Relaxed structures: Yb2O2S

Hydrostatic pressure was applied to Yb2O2S. The atoms and the lattice relaxed at each pressure.

Yb2O2S (P-3m1), relaxed in SG4 (VASP):
{"group": "P-3m1", "cell": {"a": 3.675, "c": 6.419}, "sites": [["O", "2d", "1/3", "2/3", 0.6296], ["S", "1a", 0, 0, 0], ["Yb", "2d", "1/3", "2/3", 0.2832]]}

Yb2O2S (P-3m1), relaxed in r2SCAN+rVV10 (VASP):
{"group": "P-3m1", "cell": {"a": 3.687, "c": 6.455}, "sites": [["O", "2d", "1/3", "2/3", 0.6292], ["S", "1a", 0, 0, 0], ["Yb", "2d", "1/3", "2/3", 0.2839]]}

Yb2O2S (P-3m1), at 3 GPa, relaxed in HSE06 (VASP):
{"group": "P-3m1", "cell": {"a": 3.668, "c": 6.414}, "sites": [["O", "2d", "1/3", "2/3", 0.6295], ["S", "1a", 0, 0, 0], ["Yb", "2d", "1/3", "2/3", 0.2835]]}

Yb2O2S (P-3m1), at 3 GPa, relaxed in PBEsol (VASP):
{"group": "P-3m1", "cell": {"a": 3.653, "c": 6.373}, "sites": [["O", "2d", "1/3", "2/3", 0.6299], ["S", "1a", 0, 0, 0], ["Yb", "2d", "1/3", "2/3", 0.2824]]}

Yb2O2S (P-3m1), at 3 GPa, relaxed in r2SCAN (VASP):
{"group": "P-3m1", "cell": {"a": 3.673, "c": 6.425}, "sites": [["O", "2d", "1/3", "2/3", 0.6294], ["S", "1a", 0, 0, 0], ["Yb", "2d", "1/3", "2/3", 0.2833]]}

Yb2O2S (P-3m1), at 3 GPa, relaxed in SG4 (VASP):
{"group": "P-3m1", "cell": {"a": 3.651, "c": 6.37}, "sites": [["O", "2d", "1/3", "2/3", 0.63], ["S", "1a", 0, 0, 0], ["Yb", "2d", "1/3", "2/3", 0.2822]]}

Yb2O2S (P-3m1), at 3 GPa, relaxed in r2SCAN+rVV10 (VASP):
{"group": "P-3m1", "cell": {"a": 3.664, "c": 6.408}, "sites": [["O", "2d", "1/3", "2/3", 0.6296], ["S", "1a", 0, 0, 0], ["Yb", "2d", "1/3", "2/3", 0.283]]}

Yb2O2S (P-3m1), at 6 GPa, relaxed in HSE06 (VASP):
{"group": "P-3m1", "cell": {"a": 3.646, "c": 6.369}, "sites": [["O", "2d", "1/3", "2/3", 0.6299], ["S", "1a", 0, 0, 0], ["Yb", "2d", "1/3", "2/3", 0.2827]]}

Yb2O2S (P-3m1), at 6 GPa, relaxed in PBEsol (VASP):
{"group": "P-3m1", "cell": {"a": 3.632, "c": 6.328}, "sites": [["O", "2d", "1/3", "2/3", 0.6302], ["S", "1a", 0, 0, 0], ["Yb", "2d", "1/3", "2/3", 0.2816]]}

Yb2O2S (P-3m1), at 6 GPa, relaxed in r2SCAN (VASP):
{"group": "P-3m1", "cell": {"a": 3.651, "c": 6.381}, "sites": [["O", "2d", "1/3", "2/3", 0.6298], ["S", "1a", 0, 0, 0], ["Yb", "2d", "1/3", "2/3", 0.2825]]}

Yb2O2S (P-3m1), at 6 GPa, relaxed in SG4 (VASP):
{"group": "P-3m1", "cell": {"a": 3.63, "c": 6.325}, "sites": [["O", "2d", "1/3", "2/3", 0.6303], ["S", "1a", 0, 0, 0], ["Yb", "2d", "1/3", "2/3", 0.2814]]}

Yb2O2S (P-3m1), at 6 GPa, relaxed in r2SCAN+rVV10 (VASP):
{"group": "P-3m1", "cell": {"a": 3.643, "c": 6.365}, "sites": [["O", "2d", "1/3", "2/3", 0.6299], ["S", "1a", 0, 0, 0], ["Yb", "2d", "1/3", "2/3", 0.2822]]}

Yb2O2S (P-3m1), at 12 GPa, relaxed in HSE06 (VASP):
{"group": "P-3m1", "cell": {"a": 3.607, "c": 6.289}, "sites": [["O", "2d", "1/3", "2/3", 0.6305], ["S", "1a", 0, 0, 0], ["Yb", "2d", "1/3", "2/3", 0.2812]]}

Yb2O2S (P-3m1), at 12 GPa, relaxed in PBEsol (VASP):
{"group": "P-3m1", "cell": {"a": 3.594, "c": 6.247}, "sites": [["O", "2d", "1/3", "2/3", 0.6308], ["S", "1a", 0, 0, 0], ["Yb", "2d", "1/3", "2/3", 0.2801]]}

Yb2O2S (P-3m1), at 12 GPa, relaxed in r2SCAN (VASP):
{"group": "P-3m1", "cell": {"a": 3.612, "c": 6.3}, "sites": [["O", "2d", "1/3", "2/3", 0.6303], ["S", "1a", 0, 0, 0], ["Yb", "2d", "1/3", "2/3", 0.2811]]}

Yb2O2S (P-3m1), at 12 GPa, relaxed in SG4 (VASP):
{"group": "P-3m1", "cell": {"a": 3.592, "c": 6.244}, "sites": [["O", "2d", "1/3", "2/3", 0.6308], ["S", "1a", 0, 0, 0], ["Yb", "2d", "1/3", "2/3", 0.2799]]}

Yb2O2S (P-3m1), at 12 GPa, relaxed in r2SCAN+rVV10 (VASP):
{"group": "P-3m1", "cell": {"a": 3.605, "c": 6.286}, "sites": [["O", "2d", "1/3", "2/3", 0.6304], ["S", "1a", 0, 0, 0], ["Yb", "2d", "1/3", "2/3", 0.2808]]}
